Monoclinic AuAgGe4P4 from first principles

This crystal was built from AuAgC4N4 (P2/c) by replacing N by P, then replacing C by Ge.

VASP relaxed the cell in PBEsol, with PBE PAW potentials (P, Ge_d, Ag, Au), a 520 eV cutoff, Gaussian smearing of 0.1 eV. A copy was also relaxed with the machine-learned potential PET-OMat-S.

Computing times, on virtual CPUs of a shared Intel Xeon server
Method | k-points | One run
PBEsol (VASP) | 5×5×2 | not given
r2SCAN (GPAW) | 5×5×2 | 13 min on 8 CPUs
N12-SX (VASP) | 3×3×1 | not given
HSE06 (VASP) | 3×3×1 | not given
PET-OMat-S | n/a | under 1 s on 1 CPU
One run is the wall time to compute the 20-atom cell from scratch, at fixed geometry with those k-points, plus any analysis of its bands, orbitals and charges, which differs between methods.

An atom moved by 2.2 Å as the cell relaxed, so its bonds may not be those that it was built with. The cell's proportions changed by 53% as it relaxed. The formation energy's elemental references include orthorhombic P. The density of states is a broadened average over interpolated bands, and can be 20% or more from the value at the Fermi level itself.

The crystal is monoclinic, P2/c (No. 13), with a = 6.381 Å, b = 3.941 Å, c = 16.090 Å, β = 111.1°. Its sites are Ge 4g (0.075, 0.481, 0.4371), 4g (0.491, 0.010, 0.6039); P 4g (0.142, 0.018, 0.6346), 4g (0.201, 0.207, 0.2673); Ag 2f (1/2, 0.585, 1/4); Au 2b (1/2, 1/2, 0).

At 0 K, PET-OMat-S finds no imaginary vibration in a supercell of 80 atoms. In PBEsol it is unstable against its elements.

Method | Formation energy (eV/atom) | Volume per atom (Å³) | Bulk modulus (GPa) | Density of states within 0.4 eV of E_F (states/eV per atom)
PBEsol | 0.119 | 18.88 | n/a | 0.30
PET-OMat-S | 0.136 | 20.29 | 58 | n/a

It has no band gap in PBEsol.